CdZrO3 (R3c)

The starting structure is that of Al2O3 (R-3c), with Al replaced by equal parts of Cd and Zr in one ordered arrangement.

How was it computed?
PBEsol: plane-wave DFT (our DFT code), gave the structure
B3LYP: hybrid DFT (VASP), at the PBEsol geometry
SevenNet-0+D3(BJ): machine-learned potential, relaxed for itself

Computing times, on virtual CPUs of a shared Intel Xeon (Granite Rapids) server
Method | k-points | One run
PBEsol (our DFT code) | 6×6×6 | 54 s on 1 CPU
r2SCAN (our DFT code) | 6×6×6 | 48 s on 1 CPU
B3LYP (VASP) | 3×3×3 | not given
SevenNet-0+D3(BJ) | n/a | under 1 s on 1 CPU
One run is the wall time to compute the 10-atom cell from scratch, at fixed geometry with those k-points, plus any analysis of its bands, orbitals and charges, which differs between methods.

Where are the atoms?
The crystal is trigonal (R3c). Its primitive cell in JSON:
{"lattice_angstrom": [[2.7704, 1.5995, 4.8282], [-2.7704, 1.5995, 4.8282], [0.0, -3.199, 4.8282]], "species": ["O", "O", "O", "O", "O", "O", "Zr", "Zr", "Cd", "Cd"], "fractional": [[0.2093, 0.9843, 0.5765], [0.4843, 0.7093, 0.0765], [0.5765, 0.2093, 0.9843], [0.9843, 0.5765, 0.2093], [0.0765, 0.4843, 0.7093], [0.7093, 0.0765, 0.4843], [0.3524, 0.3524, 0.3524], [0.8524, 0.8524, 0.8524], [0.1275, 0.1275, 0.1275], [0.6275, 0.6275, 0.6275]]}

What does the calculation predict?
Property | PBEsol | B3LYP | SevenNet-0+D3(BJ)
Band gap (eV) | 2.62 | 4.65 | n/a
Formation energy (eV/atom) | −2.493 | n/a | −2.468
Volume per atom (Å³) | 12.84 | n/a | 13.29
Bulk modulus (GPa) | 175 | n/a | 162
Harmonic-mean electron mass (m_e) | 0.408 | n/a | n/a

In PBEsol the gap is direct; the valence edge is mainly O p; the conduction edge is mainly Cd s and O s.

What is known of its stability?
At 0 K, PBEsol finds no imaginary vibration at the zone centre.